Computed properties of Sr2BaPBi (P4/mmm)

Sr2BaPBi was built from Sr2CaPBi (P4/mmm) by replacing Ca by Ba.

Structure relaxed by r2SCAN in the program VASP. Relaxed separately: PBEsol (VASP), the machine-learned potential PET-MAD-S 1.6 and TM (VASP).

Computing times, on virtual CPUs of a shared AMD EPYC server
Method | k-points | One run
r2SCAN (VASP) | 7×7×7 | not given
r2SCAN (GPAW) | 7×7×7 | 2 min on 6 CPUs
PBEsol (VASP) | 7×7×7 | not given
r2SCAN+rVV10 (VASP) | 7×7×7 | not given
TM (VASP) | 7×7×7 | not given
HSE06 (VASP) | 6×6×6 | not given
M06-SX (VASP) | 3×3×3 | not given
PET-MAD-S 1.6 | n/a | under 1 s on 1 CPU
One run is the wall time to compute the 5-atom cell from scratch, at fixed geometry with those k-points, plus any analysis of its bands, orbitals and charges, which differs between methods. HSE06 (VASP) takes its exact exchange from every second k-point along each axis. Semilocal runs correct the energies, forces and stresses of M06-SX (VASP) for a coarse k-mesh, and a single run's time leaves them out.

A machine-learned potential finds that this structure, once disturbed, distorts and gains at least 112 meV per atom. Spin-orbit coupling is left out of the properties listed below, though the crystal holds Bi. The formation energy's elemental references include orthorhombic P. TM is Tao and Mo's meta-GGA, which comes from an expansion of the density matrix.

The crystal is tetragonal (P4/mmm). Its primitive cell in JSON:
{"lattice_angstrom": [[5.7767, 0.0, 0.0], [0.0, 5.7767, 0.0], [0.0, 0.0, 6.0943]], "species": ["P", "Ba", "Sr", "Sr", "Bi"], "fractional": [[0.0, 0.0, 0.5], [0.0, 0.0, 0.0], [0.0, 0.5, 0.5], [0.5, 0.0, 0.5], [0.5, 0.5, 0.0]]}

Property | Method and value
Band gap (eV) | r2SCAN gives 0.19, PBEsol gives 0.00
Formation energy (eV/atom) | r2SCAN gives −1.090, PBEsol gives −0.899, PET-MAD-S 1.6 gives −1.091, TM gives −0.903
Volume per atom (Å³) | r2SCAN gives 40.67, PBEsol gives 39.22, PET-MAD-S 1.6 gives 40.64, TM gives 39.82
Bulk modulus (GPa) | PET-MAD-S 1.6 gives 29

The r2SCAN gap is so narrow that the bands may be crossed or inverted.

At 0 K, PET-MAD-S 1.6 finds it unstable, with imaginary vibration at the zone centre (down to 52i cm⁻¹).